Relaxed structures: RuRhCo2

Superlattices of RuRhCo2 and RuRhNi2 were built with (11-20) interfaces. Each has n planes of Co and then n of Ni, and n was varied. Each stands free: its atoms and lattice relaxed, so the two kinds of layer share one in-plane lattice. The two pure crystals are given unstrained, in the same structure.

RuRhNi2 (P3m1), spin-polarized, relaxed in PBEsol (VASP):
{"group": "P3m1", "cell": {"a": 2.626, "c": 8.106}, "sites": [["Ni", "1a", 0, 0, 0.1164], ["Ni", "1c", "2/3", "1/3", 0.8801], ["Rh", "1c", "2/3", "1/3", 0.3701], ["Ru", "1a", 0, 0, 0.6333]]}
